Relaxed structures: KCo2As2

In KCo2As2, every Co atom was replaced by Cu or Pt. Each began in the structure of KCo2As2, and the atoms and the lattice relaxed within its symmetry.

KCo2As2 (I4/mmm), relaxed in r2SCAN (our DFT code):
{"group": "I4/mmm", "cell": {"a": 3.739, "c": 13.681}, "sites": [["As", "4e", 0, 0, 0.3462], ["Co", "4d", 0, 0.5, 0.25], ["K", "2a", 0, 0, 0]]}

KCo2As2 (I4/mmm), relaxed in PBEsol (our DFT code):
{"group": "I4/mmm", "cell": {"a": 3.714, "c": 13.485}, "sites": [["As", "4e", 0, 0, 0.3483], ["Co", "4d", 0, 0.5, 0.25], ["K", "2a", 0, 0, 0]]}

KCo2As2 (I4/mmm), relaxed in SG4 (VASP):
{"group": "I4/mmm", "cell": {"a": 3.712, "c": 13.498}, "sites": [["As", "4e", 0, 0, 0.3485], ["Co", "4d", 0, 0.5, 0.25], ["K", "2a", 0, 0, 0]]}

KCo2As2 (I4/mmm), relaxed in r2SCAN+rVV10 (our DFT code):
{"group": "I4/mmm", "cell": {"a": 3.723, "c": 13.517}, "sites": [["As", "4e", 0, 0, 0.3477], ["Co", "4d", 0, 0.5, 0.25], ["K", "2a", 0, 0, 0]]}

KCo2As2 (I4/mmm), relaxed in HSE06 (our DFT code):
{"group": "I4/mmm", "cell": {"a": 3.739, "c": 13.549}, "sites": [["As", "4e", 0, 0, 0.3443], ["Co", "4d", 0, 0.5, 0.25], ["K", "2a", 0, 0, 0]]}

KCu2As2 (I4/mmm), relaxed in PBEsol (our DFT code):
{"group": "I4/mmm", "cell": {"a": 4.226, "c": 10.22}, "sites": [["As", "4e", 0, 0, 0.3731], ["Cu", "4d", 0, 0.5, 0.25], ["K", "2a", 0, 0, 0]]}

KCu2As2 (I4/mmm), relaxed in SG4 (VASP):
{"group": "I4/mmm", "cell": {"a": 4.228, "c": 10.205}, "sites": [["As", "4e", 0, 0, 0.3737], ["Cu", "4d", 0, 0.5, 0.25], ["K", "2a", 0, 0, 0]]}

KCu2As2 (I4/mmm), relaxed in r2SCAN+rVV10 (our DFT code):
{"group": "I4/mmm", "cell": {"a": 4.247, "c": 10.196}, "sites": [["As", "4e", 0, 0, 0.3739], ["Cu", "4d", 0, 0.5, 0.25], ["K", "2a", 0, 0, 0]]}

KCu2As2 (I4/mmm), relaxed in HSE06 (our DFT code):
{"group": "I4/mmm", "cell": {"a": 4.332, "c": 10.095}, "sites": [["As", "4e", 0, 0, 0.3765], ["Cu", "4d", 0, 0.5, 0.25], ["K", "2a", 0, 0, 0]]}

KPt2As2 (I4/mmm), unstable to distortion according to a learned potential, relaxed in PBEsol (our DFT code):
{"group": "I4/mmm", "cell": {"a": 4.343, "c": 11.708}, "sites": [["As", "4e", 0, 0, 0.3536], ["K", "2a", 0, 0, 0], ["Pt", "4d", 0, 0.5, 0.25]]}

KPt2As2 (I4/mmm), unstable to distortion according to a learned potential, relaxed in r2SCAN+rVV10 (our DFT code):
{"group": "I4/mmm", "cell": {"a": 4.34, "c": 11.83}, "sites": [["As", "4e", 0, 0, 0.3527], ["K", "2a", 0, 0, 0], ["Pt", "4d", 0, 0.5, 0.25]]}

KPt2As2 (I4/mmm), unstable to distortion according to a learned potential, relaxed in HSE06 (our DFT code):
{"group": "I4/mmm", "cell": {"a": 4.418, "c": 12.091}, "sites": [["As", "4e", 0, 0, 0.3432], ["K", "2a", 0, 0, 0], ["Pt", "4d", 0, 0.5, 0.25]]}

KPt2As2 (I4/mmm), held on the lattice of KCo2As2, relaxed in r2SCAN (our DFT code):
{"group": "I4/mmm", "cell": {"a": 3.739, "c": 13.681}, "sites": [["As", "4e", 0, 0, 0.3711], ["K", "2a", 0, 0, 0], ["Pt", "4d", 0, 0.5, 0.25]]}

KPt2As2 (I4/mmm), held on the lattice of KCo2As2, relaxed in PBEsol (our DFT code):
{"group": "I4/mmm", "cell": {"a": 3.714, "c": 13.485}, "sites": [["As", "4e", 0, 0, 0.3735], ["K", "2a", 0, 0, 0], ["Pt", "4d", 0, 0.5, 0.25]]}

KPt2As2 (I4/mmm), held on the lattice of KCo2As2, relaxed in r2SCAN+rVV10 (our DFT code):
{"group": "I4/mmm", "cell": {"a": 3.723, "c": 13.517}, "sites": [["As", "4e", 0, 0, 0.3727], ["K", "2a", 0, 0, 0], ["Pt", "4d", 0, 0.5, 0.25]]}

KPt2As2 (I4/mmm), held on the lattice of KCo2As2, relaxed in HSE06 (our DFT code):
{"group": "I4/mmm", "cell": {"a": 3.739, "c": 13.548}, "sites": [["As", "4e", 0, 0, 0.3712], ["K", "2a", 0, 0, 0], ["Pt", "4d", 0, 0.5, 0.25]]}
